Relaxed structures: TiMoAl6

One point defect at a time was put into TiMoAl6: Ti vacancy; Al-on-Mo antisite; N interstitial. The perfect cell has 32 atoms. Its lattice was held, and the atoms relaxed.

TiMoAl6 (P4/mmm), relaxed in r2SCAN:
{"group": "P4/mmm", "cell": {"a": 3.794, "c": 8.413}, "sites": [["Al", "1b", 0, 0, 0.5], ["Al", "1c", 0.5, 0.5, 0], ["Al", "4i", 0, 0.5, 0.2481], ["Mo", "1d", 0.5, 0.5, 0.5], ["Ti", "1a", 0, 0, 0]]}

TiMoAl6 (P4/mmm), relaxed in r2SCAN+SOC:
{"group": "P4/mmm", "cell": {"a": 3.795, "c": 8.416}, "sites": [["Al", "1b", 0, 0, 0.5], ["Al", "1c", 0.5, 0.5, 0], ["Al", "4i", 0, 0.5, 0.2482], ["Mo", "1d", 0.5, 0.5, 0.5], ["Ti", "1a", 0, 0, 0]]}

A neutral Ti vacancy in TiMoAl6 (P4/mmm), 32-atom cell, relaxed in r2SCAN:
{"group": "I4/mmm", "cell": {"a": 7.589, "c": 16.826}, "sites": [["Al", "4d", 0, 0.5, 0.25], ["Al", "4e", 0, 0, 0.2485], ["Al", "8h", 0.2389, 0.2389, 0], ["Al", "16n", 0, 0.2488, 0.3762], ["Al", "16n", 0, 0.2524, 0.1258], ["Mo", "8f", 0.25, 0.25, 0.25], ["Ti", "2b", 0, 0, 0.5], ["Ti", "4c", 0, 0.5, 0]]}

A neutral Ti vacancy in TiMoAl6 (P4/mmm), 32-atom cell, relaxed in PBEsol:
{"group": "I4/mmm", "cell": {"a": 7.572, "c": 16.83}, "sites": [["Al", "4d", 0, 0.5, 0.25], ["Al", "4e", 0, 0, 0.2487], ["Al", "8h", 0.2382, 0.2382, 0], ["Al", "16n", 0, 0.2487, 0.3763], ["Al", "16n", 0, 0.2525, 0.126], ["Mo", "8f", 0.25, 0.25, 0.25], ["Ti", "2b", 0, 0, 0.5], ["Ti", "4c", 0, 0.5, 0]]}

A neutral Ti vacancy in TiMoAl6 (P4/mmm), 32-atom cell, relaxed in r2SCAN+SOC:
{"group": "I4/mmm", "cell": {"a": 7.589, "c": 16.831}, "sites": [["Al", "4d", 0, 0.5, 0.25], ["Al", "4e", 0, 0, 0.2485], ["Al", "8h", 0.2388, 0.2388, 0], ["Al", "16n", 0, 0.2488, 0.3762], ["Al", "16n", 0, 0.2524, 0.1259], ["Mo", "8f", 0.25, 0.25, 0.25], ["Ti", "2b", 0, 0, 0.5], ["Ti", "4c", 0, 0.5, 0]]}

A neutral Al-on-Mo antisite in TiMoAl6 (P4/mmm), 32-atom cell, relaxed in r2SCAN:
{"group": "I4/mmm", "cell": {"a": 7.589, "c": 16.826}, "sites": [["Al", "2b", 0, 0, 0.5], ["Al", "4d", 0, 0.5, 0.25], ["Al", "4e", 0, 0, 0.2524], ["Al", "8h", 0.2488, 0.2488, 0], ["Al", "16n", 0, 0.2483, 0.1255], ["Al", "16n", 0, 0.2555, 0.3753], ["Mo", "2a", 0, 0, 0], ["Mo", "4c", 0, 0.5, 0], ["Ti", "8f", 0.25, 0.25, 0.25]]}

A neutral Al-on-Mo antisite in TiMoAl6 (P4/mmm), 32-atom cell, relaxed in PBEsol:
{"group": "I4/mmm", "cell": {"a": 7.572, "c": 16.83}, "sites": [["Al", "2b", 0, 0, 0.5], ["Al", "4d", 0, 0.5, 0.25], ["Al", "4e", 0, 0, 0.2526], ["Al", "8h", 0.2485, 0.2485, 0], ["Al", "16n", 0, 0.248, 0.1256], ["Al", "16n", 0, 0.2561, 0.3749], ["Mo", "2a", 0, 0, 0], ["Mo", "4c", 0, 0.5, 0], ["Ti", "8f", 0.25, 0.25, 0.25]]}

A neutral Al-on-Mo antisite in TiMoAl6 (P4/mmm), 32-atom cell, relaxed in r2SCAN+SOC:
{"group": "I4/mmm", "cell": {"a": 7.589, "c": 16.831}, "sites": [["Al", "2b", 0, 0, 0.5], ["Al", "4d", 0, 0.5, 0.25], ["Al", "4e", 0, 0, 0.2524], ["Al", "8h", 0.2488, 0.2488, 0], ["Al", "16n", 0, 0.2483, 0.1255], ["Al", "16n", 0, 0.2555, 0.3753], ["Mo", "2a", 0, 0, 0], ["Mo", "4c", 0, 0.5, 0], ["Ti", "8f", 0.25, 0.25, 0.25]]}

A neutral N interstitial in TiMoAl6 (P4/mmm), 32-atom cell, relaxed in r2SCAN:
{"group": "I4mm", "cell": {"a": 7.589, "c": 16.826}, "sites": [["Al", "2a", 0, 0, 0.2474], ["Al", "2a", 0, 0, 0.7554], ["Al", "4b", 0, 0.5, 0.2454], ["Al", "8c", 0.2484, 0.2484, 0.4992], ["Al", "8d", 0, 0.2476, 0.3737], ["Al", "8d", 0, 0.2487, 0.6226], ["Al", "8d", 0, 0.2505, 0.1221], ["Al", "8d", 0, 0.2583, 0.8713], ["Mo", "8c", 0.2478, 0.2478, 0.2471], ["N", "2a", 0, 0, 0.8767], ["Ti", "2a", 0, 0, 0.4989], ["Ti", "2a", 0, 0, 0.9999], ["Ti", "4b", 0, 0.5, 0.4961]]}

A neutral N interstitial in TiMoAl6 (P4/mmm), 32-atom cell, relaxed in PBEsol:
{"group": "I4mm", "cell": {"a": 7.572, "c": 16.83}, "sites": [["Al", "2a", 0, 0, 0.2471], ["Al", "2a", 0, 0, 0.7554], ["Al", "4b", 0, 0.5, 0.2448], ["Al", "8c", 0.2485, 0.2485, 0.4991], ["Al", "8d", 0, 0.2471, 0.3737], ["Al", "8d", 0, 0.2486, 0.6228], ["Al", "8d", 0, 0.2506, 0.1221], ["Al", "8d", 0, 0.2596, 0.8711], ["Mo", "8c", 0.2472, 0.2472, 0.2473], ["N", "2a", 0, 0, 0.8775], ["Ti", "2a", 0, 0, 0.4992], ["Ti", "2a", 0, 0, 0.9995], ["Ti", "4b", 0, 0.5, 0.4961]]}

A neutral N interstitial in TiMoAl6 (P4/mmm), 32-atom cell, relaxed in r2SCAN+SOC:
{"group": "I4mm", "cell": {"a": 7.589, "c": 16.831}, "sites": [["Al", "2a", 0, 0, 0.2474], ["Al", "2a", 0, 0, 0.7553], ["Al", "4b", 0, 0.5, 0.2454], ["Al", "8c", 0.2484, 0.2484, 0.4991], ["Al", "8d", 0, 0.2476, 0.3737], ["Al", "8d", 0, 0.2487, 0.6226], ["Al", "8d", 0, 0.2506, 0.1221], ["Al", "8d", 0, 0.2583, 0.8713], ["Mo", "8c", 0.2477, 0.2477, 0.2471], ["N", "2a", 0, 0, 0.8767], ["Ti", "2a", 0, 0, 0.4989], ["Ti", "2a", 0, 0, 0.9998], ["Ti", "4b", 0, 0.5, 0.4961]]}
